Relaxed structures: ScAgH4Cr2O10

One point defect at a time was put into ScAgH4Cr2O10: O vacancy (site 3 of 5); H interstitial. The perfect cell has 36 atoms. Its lattice was held, and the atoms relaxed.

ScAgH4Cr2O10 (P-1), relaxed in r2SCAN:
{"group": "P-1", "cell": {"a": 5.584, "b": 6.038, "c": 7.32, "alpha": 110.93, "beta": 90.18, "gamma": 117.41}, "sites": [["Ag", "1a", 0, 0, 0], ["Cr", "2i", 0.3648, 0.7632, 0.1828], ["H", "2i", 0.242, 0.4938, 0.46], ["H", "2i", 0.2941, 0.563, 0.6978], ["O", "2i", 0.1739, 0.9203, 0.2471], ["O", "2i", 0.2154, 0.4792, 0.2122], ["O", "2i", 0.22, 0.4202, 0.5619], ["O", "2i", 0.3192, 0.0361, 0.6753], ["O", "2i", 0.3889, 0.7028, 0.9542], ["Sc", "1b", 0, 0, 0.5]]}

ScAgH4Cr2O10 (P-1), relaxed in PBEsol:
{"group": "P-1", "cell": {"a": 5.597, "b": 6.173, "c": 7.003, "alpha": 109.15, "beta": 91.28, "gamma": 116.08}, "sites": [["Ag", "1a", 0, 0, 0], ["Cr", "2i", 0.3635, 0.7686, 0.1752], ["H", "2i", 0.2295, 0.4696, 0.4412], ["H", "2i", 0.2834, 0.5361, 0.6938], ["O", "2i", 0.1638, 0.9166, 0.2349], ["O", "2i", 0.2062, 0.3966, 0.5519], ["O", "2i", 0.2261, 0.4995, 0.2154], ["O", "2i", 0.3259, 0.0397, 0.6806], ["O", "2i", 0.3883, 0.706, 0.9371], ["Sc", "1b", 0, 0, 0.5]]}

ScAgH4Cr2O10 (P-1), relaxed in r2SCAN+rVV10:
{"group": "P-1", "cell": {"a": 5.548, "b": 5.927, "c": 7.321, "alpha": 110.93, "beta": 90.39, "gamma": 117.38}, "sites": [["Ag", "1a", 0, 0, 0], ["Cr", "2i", 0.3982, 0.7635, 0.1837], ["H", "2i", 0.2568, 0.502, 0.4632], ["H", "2i", 0.272, 0.5729, 0.7014], ["O", "2i", 0.2015, 0.4277, 0.565], ["O", "2i", 0.2522, 0.0776, 0.7539], ["O", "2i", 0.2654, 0.4741, 0.213], ["O", "2i", 0.287, 0.9701, 0.3281], ["O", "2i", 0.3075, 0.7023, 0.9554], ["Sc", "1b", 0, 0, 0.5]]}

ScAgH4Cr2O10 (P-1), relaxed in HSE06:
{"group": "P-1", "cell": {"a": 5.616, "b": 6.333, "c": 7.137, "alpha": 109.38, "beta": 91.7, "gamma": 114.98}, "sites": [["Ag", "1a", 0, 0, 0], ["Cr", "2i", 0.3683, 0.7739, 0.1824], ["H", "2i", 0.2307, 0.4664, 0.4527], ["H", "2i", 0.2697, 0.5214, 0.6912], ["O", "2i", 0.1742, 0.9218, 0.2463], ["O", "2i", 0.2018, 0.3908, 0.5545], ["O", "2i", 0.2454, 0.5245, 0.2295], ["O", "2i", 0.3206, 0.0413, 0.687], ["O", "2i", 0.3728, 0.7028, 0.9486], ["Sc", "1b", 0, 0, 0.5]]}

A neutral O vacancy (site 3 of 5) in ScAgH4Cr2O10 (P-1), 36-atom cell, spin-polarized, relaxed in r2SCAN:
35
Lattice="2.8047 5.3594 0.0059 2.8063 -2.3982 -6.696 -5.5563 2.9635 -6.6969" pbc="T T T"
H -0.105 2.026 -11.389
O -1.599 4.969 -11.207
O 0.004 2.365 -10.475
Sc 0.055 4.449 -10.037
H -3.406 1.769 -9.868
H -0.035 1.652 -9.816
O -2.688 1.193 -9.562
O 1.692 4.072 -8.872
H -2.567 1.391 -8.601
O -1.156 4.093 -8.346
O -2.604 6.347 -8.206
O 0.225 0.887 -7.962
Cr 0.169 -0.738 -7.901
Cr -2.663 4.751 -7.95
O 3.055 1.213 -6.967
O -2.464 1.531 -6.971
Ag -5.421 2.917 -6.814
Ag -0.092 2.877 -6.724
O -3.038 4.433 -6.416
O 2.753 3.835 -6.298
Cr 2.781 2.138 -5.706
Cr -0.056 6.515 -5.453
O -0.117 4.905 -5.295
O -1.567 7.19 -5.076
O 1.215 1.924 -5.036
H 2.832 4.489 -4.749
O -1.687 1.777 -4.46
O 3.008 4.801 -3.83
H -0.102 4.274 -3.613
Sc 0.056 1.524 -3.351
H 2.692 4.146 -3.176
O 0.146 3.611 -2.939
O 1.729 1.107 -2.221
H -0.041 3.925 -2.037
O -1.081 1.046 -1.695

A neutral O vacancy (site 3 of 5) in ScAgH4Cr2O10 (P-1), 36-atom cell, spin-polarized, relaxed in PBEsol:
35
Lattice="2.8478 5.5603 0.1607 2.845 -2.6792 -6.5969 -5.5012 2.8072 -6.3623" pbc="T T T"
H 0.019 1.855 -10.9
O -1.563 4.764 -10.692
O 0.071 2.228 -9.971
H -3.414 1.41 -9.629
Sc 0.116 4.3 -9.624
O -2.68 0.83 -9.311
H 0.128 1.512 -9.278
O 1.787 4.012 -8.467
H -2.53 1.069 -8.343
O -1.062 3.956 -7.899
O 0.279 0.657 -7.783
O -2.573 6.192 -7.789
Cr 0.222 -0.974 -7.716
Cr -2.58 4.592 -7.473
O 3.125 1.348 -6.841
O -2.408 1.353 -6.782
Ag -0.055 2.644 -6.521
Ag -2.633 8.108 -6.396
O 2.814 3.912 -5.941
O -2.884 4.343 -5.915
Cr 2.768 2.18 -5.521
Cr 0.013 6.552 -5.104
O 1.19 1.845 -4.923
O -0.038 4.945 -4.928
O -1.52 7.214 -4.749
H 2.996 4.556 -4.437
O -1.666 1.617 -4.262
O 0.364 -0.671 -3.676
H 0.038 4.172 -3.502
Sc 0.098 1.427 -3.203
O 0.183 3.475 -2.793
H 2.926 4.21 -2.823
O 1.72 1.053 -1.996
H 0.131 3.843 -1.864
O -1.09 1.026 -1.559

A neutral O vacancy (site 3 of 5) in ScAgH4Cr2O10 (P-1), 36-atom cell, spin-polarized, relaxed in HSE06:
35
Lattice="2.8805 5.7691 0.1691 2.8584 -2.7728 -6.7226 -5.4923 2.8738 -6.4556" pbc="T T T"
H 0.055 1.99 -11.139
O -1.477 4.971 -10.871
O 0.035 2.328 -10.22
H -3.234 1.375 -9.779
Sc 0.116 4.435 -9.8
H 0.066 1.588 -9.596
O -2.586 0.76 -9.415
O 1.812 4.061 -8.583
H -2.519 0.97 -8.454
O -1.048 4.066 -8.086
O -2.494 6.314 -7.973
Cr 0.183 -1.103 -7.866
O 0.299 0.491 -7.883
Cr -2.531 4.749 -7.652
O 3.201 1.464 -6.883
O -2.506 1.295 -6.829
Ag -0.081 2.583 -6.691
Ag -2.597 8.366 -6.503
O -2.786 4.52 -6.107
O 2.91 4.015 -6.028
Cr 2.79 2.276 -5.586
Cr 0.062 6.816 -5.115
O 1.258 1.989 -4.929
O 0.064 5.262 -4.816
O -1.454 7.456 -4.733
H 3.066 4.808 -4.538
O -1.625 1.771 -4.403
O 0.329 -0.608 -3.796
H 0.059 4.286 -3.399
Sc 0.076 1.494 -3.231
H 2.962 4.465 -2.985
O 0.095 3.557 -2.748
O 1.74 1.162 -2.043
H 0.116 3.903 -1.833
O -1.127 1.039 -1.653

A neutral H interstitial in ScAgH4Cr2O10 (P-1), 36-atom cell, spin-polarized, relaxed in r2SCAN:
37
Lattice="2.8047 5.3594 0.0059 2.8063 -2.3982 -6.696 -5.5563 2.9635 -6.6969" pbc="T T T"
Ag -2.639 0.696 -13.286
H -0.033 2.007 -11.353
O -1.566 4.88 -11.141
O 0.024 2.376 -10.449
H -2.712 1.828 -10.226
Sc 0.108 4.443 -9.997
H 0.06 1.672 -9.767
O -2.585 1.13 -9.548
H 2.582 1.557 -8.796
O 1.782 4.052 -8.822
H -2.574 1.479 -8.631
O -1.103 4.14 -8.28
O 0.209 0.995 -8.168
O -2.681 6.358 -8.013
Cr 0.189 -0.607 -7.905
Cr -2.636 4.728 -7.895
H 3.965 1.287 -7.308
O -2.49 1.512 -6.963
O 3.059 1.519 -7.021
Ag 0.126 2.919 -6.704
O -3.038 4.318 -6.396
O 2.686 4.476 -6.357
Cr -0.04 6.487 -5.443
Cr 2.774 1.148 -5.3
O -0.108 4.876 -5.284
O 2.681 -0.463 -5.121
O 1.215 1.852 -5.008
O -1.549 7.143 -5.021
H 2.82 4.359 -4.599
O -1.675 1.756 -4.454
H -0.038 4.199 -3.684
O 2.77 4.746 -3.703
Sc 0.052 1.472 -3.363
H 2.831 4.067 -3.006
O 0.047 3.556 -2.948
O 1.788 1.125 -2.23
O -1.093 1.153 -1.6

A neutral H interstitial in ScAgH4Cr2O10 (P-1), 36-atom cell, spin-polarized, relaxed in PBEsol:
37
Lattice="2.8478 5.5603 0.1607 2.845 -2.6792 -6.5969 -5.5012 2.8072 -6.3623" pbc="T T T"
Ag -2.568 0.386 -12.745
H 0.048 1.822 -10.906
O -1.48 4.659 -10.705
H -2.633 1.464 -9.961
O 0.114 2.207 -9.986
Sc 0.199 4.266 -9.56
O -2.556 0.734 -9.277
H 0.16 1.488 -9.287
O 1.901 3.946 -8.419
H -2.53 1.092 -8.334
O 1.801 -1.541 -8.037
O 0.258 0.681 -7.866
O -0.998 3.99 -7.83
Cr 0.251 -0.926 -7.642
O -2.634 6.18 -7.592
Cr -2.557 4.553 -7.449
O 3.235 1.375 -6.907
O -2.484 1.382 -6.805
Ag 0.158 2.835 -6.399
O -2.965 4.167 -5.938
O 2.765 4.315 -5.942
Cr 2.817 1.081 -5.204
Cr 0.01 6.579 -5.119
O 2.751 -0.53 -4.994
O 1.248 1.752 -4.905
O -0.045 4.97 -4.939
O -1.512 7.231 -4.691
O -1.645 1.652 -4.314
H 2.833 4.521 -4.338
H 0.001 4.164 -3.519
O 2.839 4.901 -3.409
Sc 0.075 1.404 -3.22
O 0.049 3.458 -2.808
H 2.884 4.192 -2.708
O 1.821 1.088 -2.112
H -0.046 3.843 -1.886
H 1.347 3.835 -0.526

A neutral H interstitial in ScAgH4Cr2O10 (P-1), 36-atom cell, spin-polarized, relaxed in r2SCAN+rVV10:
37
Lattice="2.7564 5.2469 -0.013 2.7827 -2.3371 -6.6715 -5.557 2.9754 -6.7236" pbc="T T T"
Ag -2.666 0.749 -13.292
H -0.091 1.995 -11.392
O -1.606 4.879 -11.151
O -0.027 2.357 -10.483
H -2.739 1.89 -10.208
Sc 0.059 4.408 -10.011
H 0.018 1.652 -9.803
O -2.585 1.198 -9.53
H 2.487 1.615 -8.797
O 1.722 3.98 -8.839
H -2.571 1.544 -8.61
O 1.691 -1.202 -8.265
O -1.137 4.106 -8.291
O 0.196 1.042 -8.183
O -2.702 6.335 -8.048
Cr 0.168 -0.558 -7.898
Cr -2.666 4.703 -7.925
H 3.894 1.27 -7.319
O -2.452 1.54 -6.958
O 2.999 1.512 -7.006
Ag 0.092 2.889 -6.714
O -3.094 4.301 -6.429
O 2.6 4.437 -6.368
Cr -0.082 6.394 -5.465
Cr 2.735 1.138 -5.285
O -0.165 4.782 -5.312
O 2.624 -0.471 -5.096
O -1.588 7.057 -5.063
O 1.184 1.856 -5.002
H 2.767 4.249 -4.625
O -1.692 1.769 -4.431
H -0.063 4.16 -3.707
O 2.698 4.636 -3.73
Sc 0.037 1.462 -3.357
H 2.786 3.962 -3.029
O 0.035 3.544 -2.948
O 1.775 1.088 -2.247

A neutral H interstitial in ScAgH4Cr2O10 (P-1), 36-atom cell, spin-polarized, relaxed in HSE06:
37
Lattice="2.8805 5.7691 0.1691 2.8584 -2.7728 -6.7226 -5.4923 2.8738 -6.4556" pbc="T T T"
Ag -2.535 0.423 -12.943
H 0.141 1.958 -11.062
O -1.432 4.773 -10.88
O 0.17 2.317 -10.155
H -2.615 1.439 -10.054
Sc 0.24 4.409 -9.707
H 0.184 1.583 -9.506
O -2.569 0.703 -9.41
H -2.577 1.044 -8.49
O 1.916 4.089 -8.523
O 0.258 0.597 -8.091
O -0.995 4.106 -8.017
Cr 0.261 -0.975 -7.826
O -2.589 6.276 -7.798
Cr -2.527 4.688 -7.607
H 4.126 1.169 -7.193
O 3.203 1.385 -6.97
O -2.575 1.369 -6.851
Ag 0.21 2.888 -6.526
O -2.858 4.355 -6.092
O 2.894 4.524 -6.119
Cr 2.862 1.097 -5.243
Cr 0.049 6.826 -5.152
O 2.802 -0.489 -5.028
O 1.294 1.776 -4.941
O 0.015 5.253 -4.927
O -1.444 7.481 -4.678
O -1.608 1.715 -4.432
H 2.914 4.756 -4.388
H 0.06 4.256 -3.511
O 2.887 5.12 -3.482
Sc 0.097 1.449 -3.291
O 0.086 3.535 -2.848
H 2.917 4.403 -2.822
O 1.808 1.135 -2.108
H -0.065 3.895 -1.951
O -1.085 1.175 -1.549
